Relaxed structures: Rh2PdZn9

One point defect at a time was put into Rh2PdZn9: Zn vacancy (site 4 of 4); Pd vacancy. The perfect cell has 48 atoms. Its lattice was held, and the atoms relaxed.

Rh2PdZn9 (P4/mmm), relaxed in r2SCAN:
{"group": "P4/mmm", "cell": {"a": 3.771, "c": 11.467}, "sites": [["Pd", "1a", 0, 0, 0], ["Rh", "2g", 0, 0, 0.339], ["Zn", "1c", 0.5, 0.5, 0], ["Zn", "2e", 0, 0.5, 0.5], ["Zn", "2h", 0.5, 0.5, 0.3315], ["Zn", "4i", 0, 0.5, 0.1698]]}

Rh2PdZn9 (P4/mmm), relaxed in PBEsol:
{"group": "P4/mmm", "cell": {"a": 3.753, "c": 11.417}, "sites": [["Pd", "1a", 0, 0, 0], ["Rh", "2g", 0, 0, 0.3385], ["Zn", "1c", 0.5, 0.5, 0], ["Zn", "2e", 0, 0.5, 0.5], ["Zn", "2h", 0.5, 0.5, 0.3317], ["Zn", "4i", 0, 0.5, 0.1696]]}

Rh2PdZn9 (P4/mmm), relaxed in r2SCAN+D3(BJ)-ATM:
{"group": "P4/mmm", "cell": {"a": 3.76, "c": 11.432}, "sites": [["Pd", "1a", 0, 0, 0], ["Rh", "2g", 0, 0, 0.3387], ["Zn", "1c", 0.5, 0.5, 0], ["Zn", "2e", 0, 0.5, 0.5], ["Zn", "2h", 0.5, 0.5, 0.3316], ["Zn", "4i", 0, 0.5, 0.1697]]}

A neutral Zn vacancy (site 4 of 4) in Rh2PdZn9 (P4/mmm), 48-atom cell, relaxed in r2SCAN:
{"group": "Imm2", "cell": {"a": 7.543, "b": 7.543, "c": 22.934}, "sites": [["Pd", "4c", 0.2452, 0, 0.749], ["Pd", "4c", 0.2471, 0, 0.251], ["Rh", "4c", 0.2372, 0, 0.921], ["Rh", "4c", 0.2445, 0, 0.4183], ["Rh", "4c", 0.2466, 0.5, 0.5811], ["Rh", "4c", 0.2488, 0.5, 0.0806], ["Zn", "2a", 0, 0, 0.0022], ["Zn", "2a", 0, 0, 0.1651], ["Zn", "2a", 0, 0, 0.3352], ["Zn", "2a", 0, 0, 0.4993], ["Zn", "2a", 0, 0, 0.6642], ["Zn", "2a", 0, 0, 0.8347], ["Zn", "2b", 0, 0.5, 0.166], ["Zn", "2b", 0, 0.5, 0.4985], ["Zn", "2b", 0, 0.5, 0.6656], ["Zn", "2b", 0, 0.5, 0.835], ["Zn", "2b", 0, 0.5, 0.9994], ["Zn", "4d", 0, 0.2494, 0.5837], ["Zn", "4d", 0, 0.2501, 0.0844], ["Zn", "4d", 0, 0.2523, 0.7504], ["Zn", "4d", 0, 0.2556, 0.9156], ["Zn", "4d", 0, 0.2586, 0.2516], ["Zn", "4d", 0, 0.266, 0.4135], ["Zn", "8e", 0.2439, 0.261, 0.335], ["Zn", "8e", 0.2491, 0.249, 0.4998], ["Zn", "8e", 0.2495, 0.2495, 0.1651]]}

A neutral Zn vacancy (site 4 of 4) in Rh2PdZn9 (P4/mmm), 48-atom cell, relaxed in PBEsol:
{"group": "Imm2", "cell": {"a": 7.507, "b": 7.507, "c": 22.834}, "sites": [["Pd", "4c", 0.2448, 0.5, 0.7488], ["Pd", "4c", 0.2467, 0.5, 0.2512], ["Rh", "4c", 0.2375, 0.5, 0.9208], ["Rh", "4c", 0.2443, 0.5, 0.418], ["Rh", "4c", 0.2469, 0, 0.5813], ["Rh", "4c", 0.2489, 0, 0.0809], ["Zn", "2a", 0, 0, 0.166], ["Zn", "2a", 0, 0, 0.4986], ["Zn", "2a", 0, 0, 0.6658], ["Zn", "2a", 0, 0, 0.8349], ["Zn", "2a", 0, 0, 0.9993], ["Zn", "2b", 0, 0.5, 0.0022], ["Zn", "2b", 0, 0.5, 0.1654], ["Zn", "2b", 0, 0.5, 0.3351], ["Zn", "2b", 0, 0.5, 0.4993], ["Zn", "2b", 0, 0.5, 0.6643], ["Zn", "2b", 0, 0.5, 0.8346], ["Zn", "4d", 0, 0.2342, 0.4135], ["Zn", "4d", 0, 0.2407, 0.2517], ["Zn", "4d", 0, 0.2444, 0.9157], ["Zn", "4d", 0, 0.2473, 0.7504], ["Zn", "4d", 0, 0.25, 0.0843], ["Zn", "4d", 0, 0.2505, 0.5836], ["Zn", "8e", 0.2435, 0.2385, 0.3349], ["Zn", "8e", 0.2491, 0.2511, 0.4998], ["Zn", "8e", 0.2496, 0.2507, 0.1653]]}

A neutral Zn vacancy (site 4 of 4) in Rh2PdZn9 (P4/mmm), 48-atom cell, relaxed in r2SCAN+D3(BJ)-ATM:
{"group": "Imm2", "cell": {"a": 7.52, "b": 7.52, "c": 22.864}, "sites": [["Pd", "4c", 0.2459, 0, 0.7491], ["Pd", "4c", 0.2474, 0, 0.251], ["Rh", "4c", 0.2377, 0, 0.9208], ["Rh", "4c", 0.2446, 0, 0.4182], ["Rh", "4c", 0.2467, 0.5, 0.5812], ["Rh", "4c", 0.2488, 0.5, 0.0807], ["Zn", "2a", 0, 0, 0.0021], ["Zn", "2a", 0, 0, 0.1652], ["Zn", "2a", 0, 0, 0.3351], ["Zn", "2a", 0, 0, 0.4993], ["Zn", "2a", 0, 0, 0.6644], ["Zn", "2a", 0, 0, 0.8346], ["Zn", "2b", 0, 0.5, 0.166], ["Zn", "2b", 0, 0.5, 0.4985], ["Zn", "2b", 0, 0.5, 0.6657], ["Zn", "2b", 0, 0.5, 0.8349], ["Zn", "2b", 0, 0.5, 0.9994], ["Zn", "4d", 0, 0.2493, 0.5837], ["Zn", "4d", 0, 0.25, 0.0844], ["Zn", "4d", 0, 0.2521, 0.7504], ["Zn", "4d", 0, 0.2555, 0.9156], ["Zn", "4d", 0, 0.2584, 0.2516], ["Zn", "4d", 0, 0.2657, 0.4135], ["Zn", "8e", 0.2438, 0.2609, 0.3349], ["Zn", "8e", 0.2491, 0.249, 0.4998], ["Zn", "8e", 0.2496, 0.2496, 0.1652]]}

A neutral Pd vacancy in Rh2PdZn9 (P4/mmm), 48-atom cell, relaxed in r2SCAN:
{"group": "I4/mmm", "cell": {"a": 7.543, "c": 22.934}, "sites": [["Pd", "2b", 0, 0, 0.5], ["Pd", "4c", 0, 0.5, 0], ["Rh", "4e", 0, 0, 0.1674], ["Rh", "4e", 0, 0, 0.3336], ["Rh", "8g", 0, 0.5, 0.1711], ["Zn", "8h", 0.2447, 0.2447, 0], ["Zn", "16m", 0.2492, 0.2492, 0.1658], ["Zn", "16n", 0, 0.2472, 0.2502], ["Zn", "16n", 0, 0.2488, 0.0842], ["Zn", "16n", 0, 0.2534, 0.4158]]}

A neutral Pd vacancy in Rh2PdZn9 (P4/mmm), 48-atom cell, relaxed in PBEsol:
{"group": "I4/mmm", "cell": {"a": 7.507, "c": 22.834}, "sites": [["Pd", "2b", 0, 0, 0.5], ["Pd", "4c", 0, 0.5, 0], ["Rh", "4e", 0, 0, 0.1673], ["Rh", "4e", 0, 0, 0.3336], ["Rh", "8g", 0, 0.5, 0.1709], ["Zn", "8h", 0.2444, 0.2444, 0], ["Zn", "16m", 0.2493, 0.2493, 0.1658], ["Zn", "16n", 0, 0.2473, 0.2502], ["Zn", "16n", 0, 0.2485, 0.084], ["Zn", "16n", 0, 0.2532, 0.4159]]}

A neutral Pd vacancy in Rh2PdZn9 (P4/mmm), 48-atom cell, relaxed in r2SCAN+D3(BJ)-ATM:
{"group": "I4/mmm", "cell": {"a": 7.52, "c": 22.864}, "sites": [["Pd", "2b", 0, 0, 0.5], ["Pd", "4c", 0, 0.5, 0], ["Rh", "4e", 0, 0, 0.1674], ["Rh", "4e", 0, 0, 0.3337], ["Rh", "8g", 0, 0.5, 0.171], ["Zn", "8h", 0.2443, 0.2443, 0], ["Zn", "16m", 0.2492, 0.2492, 0.1657], ["Zn", "16n", 0, 0.2473, 0.2502], ["Zn", "16n", 0, 0.2485, 0.0841], ["Zn", "16n", 0, 0.2533, 0.4159]]}
